Ni2PdSn (Fm-3m)

Ni2PdSn was built from Ni2AuSn (Fm-3m; itself made from Ni2CuSn by substitution) by replacing Au by Pd.

How was it computed?
Structure relaxed by PBE in a DFT program. Relaxed separately: the machine-learned potential MACE-MPA-0.

Computing times, on virtual CPUs of a shared Intel Xeon (Granite Rapids) server
Method | k-points | One run
PBE | 10×10×10 | 15 s on 1 CPU
MACE-MPA-0 | n/a | under 1 s on 1 CPU
One run is the wall time to compute the 4-atom cell from scratch, at fixed geometry with those k-points, plus any analysis of its bands, orbitals and charges, which differs between methods.

A machine-learned potential finds that this structure, once disturbed, distorts and gains at least 17 meV per atom. The density of states is a broadened average over interpolated bands, and can be 20% or more from the value at the Fermi level itself. The properties listed below are for a state with no moment on Ni. The Fermi velocity is from interpolated bands, which at times puts it 10 to 20% too low.

Where are the atoms?
The crystal is cubic (Fm-3m). Its primitive cell in JSON:
{"lattice_angstrom": [[0.0, 3.0521, 3.0521], [3.0521, 0.0, 3.0521], [3.0521, 3.0521, 0.0]], "species": ["Ni", "Ni", "Sn", "Pd"], "fractional": [[0.25, 0.25, 0.25], [0.75, 0.75, 0.75], [0.5, 0.5, 0.5], [0.0, 0.0, 0.0]]}

What does the calculation predict?
Property | PBE | MACE-MPA-0
Formation energy (eV/atom) | −0.213 | −0.227
Volume per atom (Å³) | 14.22 | 14.11
Density of states at E_F (states/eV per atom) | 0.62 | n/a
Highest phonon at Γ (cm⁻¹) | 209 | 182
Mean Fermi velocity (10⁵ m/s) | 5.6 | n/a

It has no band gap in PBE, and the states at the Fermi level are mainly Ni d.

What is known of its stability?
At 0 K, PBE finds almost no stiffness against one strain.